Relaxed structures: In2AlN2P

One point defect at a time was put into In2AlN2P: Al vacancy (next to 1 N); In vacancy (site 3 of 4). The perfect cell has 36 atoms. Its lattice was held, and the atoms relaxed.

In2AlN2P (Cm), relaxed in PBEsol (Quantum ESPRESSO):
{"group": "Cm", "cell": {"a": 13.122, "b": 3.652, "c": 8.675, "beta": 105.62}, "sites": [["Al", "2a", 0.2234, 0.5, 0.9107], ["Al", "2a", 0.4027, 0, 0.2518], ["In", "2a", 0.0639, 0, 0.6381], ["In", "2a", 0.104, 0, 0.2391], ["In", "2a", 0.2671, 0.5, 0.5629], ["In", "2a", 0.4453, 0, 0.8931], ["N", "2a", 0.012, 0.5, 0.1537], ["N", "2a", 0.0812, 0.5, 0.7802], ["N", "2a", 0.1771, 0, 0.4973], ["N", "2a", 0.3437, 0.5, 0.8217], ["P", "2a", 0.2363, 0, 0.0773], ["P", "2a", 0.4033, 0.5, 0.4142]]}

A neutral Al vacancy (next to 1 N) in In2AlN2P (Cm), 36-atom cell, spin-polarized, relaxed in r2SCAN (VASP):
35
Lattice="-6.5788 5.5072 0.06 6.5788 5.5072 -0.06 2.244 0 -8.4048" pbc="T T T"
P 5.17 7.29 -7.76
P 5.288 3.672 -7.728
P -1.409 5.56 -7.7
N 2.285 9.179 -7.214
N 2.013 1.808 -7.078
N 2.013 5.535 -7.078
In 3.102 3.672 -6.462
In 3.062 7.331 -6.366
Al 0.367 1.692 -6.28
In -3.517 5.519 -6.306
Al 0.367 5.651 -6.28
P 6.668 4.882 -5.059
P 0.09 7.968 -4.999
P 0.022 3.672 -4.935
N 3.408 3.672 -4.268
N -3.079 5.545 -4.163
N 3.499 7.305 -4.223
In 4.545 5.453 -3.739
In -2.034 7.397 -3.679
In -2.086 3.672 -3.606
In 1.632 7.384 -3.061
In 1.631 3.672 -3.047
In -4.946 5.466 -3.001
N 1.527 1.81 -1.879
N 1.527 5.533 -1.879
N 1.611 9.179 -1.797
N 4.882 5.504 -1.557
N -1.697 7.346 -1.497
N -1.672 3.672 -1.435
In -0.506 1.813 -0.879
In -0.506 5.53 -0.879
In -0.543 9.179 -0.9
Al 3.099 5.457 -0.778
Al -3.48 7.393 -0.718
Al -3.428 3.672 -0.643

A neutral Al vacancy (next to 1 N) in In2AlN2P (Cm), 36-atom cell, spin-polarized, relaxed in PBEsol (Quantum ESPRESSO):
35
Lattice="-6.5607 5.4781 0.0682 6.5607 5.4781 -0.0682 2.2485 0 -8.3789" pbc="T T T"
P -1.406 5.514 -7.66
P 5.155 7.268 -7.729
P 5.353 3.652 -7.572
N 2.119 9.13 -7.152
N 2.044 1.811 -7.061
N 2.044 5.493 -7.061
In 3.091 3.652 -6.399
In 3.015 7.356 -6.376
Al 0.39 1.691 -6.254
In -3.546 5.427 -6.307
Al 0.39 5.613 -6.254
P 6.618 4.876 -5.138
P 0.057 7.906 -5.07
P 0.022 3.652 -4.908
N 3.415 3.652 -4.234
N -3.091 5.514 -4.161
N 3.47 7.268 -4.229
In 4.547 5.44 -3.734
In -2.014 7.342 -3.666
In -2.099 3.652 -3.6
In 1.613 7.321 -3.077
In 1.636 3.652 -3.035
In -4.947 5.462 -3.009
N 1.543 1.826 -1.844
N 1.543 5.478 -1.844
N 1.605 9.13 -1.847
N 4.903 5.474 -1.558
N -1.658 7.308 -1.489
N -1.644 3.652 -1.444
In -0.494 1.81 -0.87
In -0.494 5.494 -0.87
In -0.489 9.13 -0.865
Al 3.14 5.442 -0.758
Al -3.407 3.652 -0.669
Al -3.421 7.34 -0.69

A neutral In vacancy (site 3 of 4) in In2AlN2P (Cm), 36-atom cell, spin-polarized, relaxed in r2SCAN (VASP):
35
Lattice="-6.5788 5.5072 0.06 6.5788 5.5072 -0.06 2.244 0 -8.4048" pbc="T T T"
P 5.206 3.672 -7.857
P -1.265 5.419 -7.578
P 5.314 7.431 -7.638
N 2.07 1.76 -7.166
N 2.07 5.583 -7.166
N 1.987 9.179 -7.14
In 3.063 3.672 -6.661
In 3.101 7.396 -6.475
In -3.477 5.455 -6.415
Al 0.352 9.179 -6.273
Al 0.546 1.892 -6.127
Al 0.546 5.451 -6.127
P 6.48 5.481 -4.941
P -0.098 7.369 -4.881
P 1.042 3.672 -4.56
N 2.892 3.672 -4.437
N 3.475 7.44 -4.297
N -3.104 5.41 -4.237
In 4.212 5.462 -3.727
In -2.367 7.388 -3.667
In -1.899 3.672 -3.623
In 1.612 7.434 -3.086
In -4.967 5.416 -3.026
N 1.562 9.179 -1.789
N 1.557 1.533 -1.742
N 1.557 5.81 -1.742
N 4.825 5.495 -1.602
N -1.641 3.672 -1.469
N -1.754 7.355 -1.542
In -0.445 1.782 -0.973
In -0.446 5.561 -0.973
In -0.553 9.179 -0.93
Al 3.1 5.574 -0.788
Al -3.421 3.672 -0.717
Al -3.479 7.276 -0.728

A neutral In vacancy (site 3 of 4) in In2AlN2P (Cm), 36-atom cell, spin-polarized, relaxed in PBEsol (Quantum ESPRESSO):
35
Lattice="-6.5607 5.4781 0.0682 6.5607 5.4781 -0.0682 2.2485 0 -8.3789" pbc="T T T"
P 5.204 3.652 -7.841
P 5.305 7.393 -7.605
P -1.256 5.389 -7.537
N 2.081 1.763 -7.15
N 2.081 5.541 -7.15
N 2.007 9.13 -7.129
In 3.08 3.652 -6.63
In 3.093 7.349 -6.455
In -3.467 5.433 -6.387
Al 0.369 9.13 -6.258
Al 0.561 1.911 -6.09
Al 0.561 5.393 -6.09
P 6.455 5.458 -4.94
P -0.106 7.324 -4.872
P 1.083 3.652 -4.48
N 2.925 3.652 -4.417
N 3.455 7.394 -4.288
N -3.106 5.388 -4.219
In 4.208 5.432 -3.716
In -1.926 3.652 -3.611
In -2.353 7.351 -3.648
In 1.597 7.39 -3.082
In -4.963 5.392 -3.014
N 1.543 1.54 -1.757
N 1.543 5.764 -1.757
N 1.542 9.13 -1.795
N 4.827 5.471 -1.604
N -1.631 3.652 -1.471
N -1.733 7.311 -1.536
In -0.441 1.778 -0.973
In -0.441 5.526 -0.973
In -0.55 9.13 -0.932
Al 3.092 5.552 -0.797
Al -3.417 3.652 -0.719
Al -3.469 7.23 -0.729
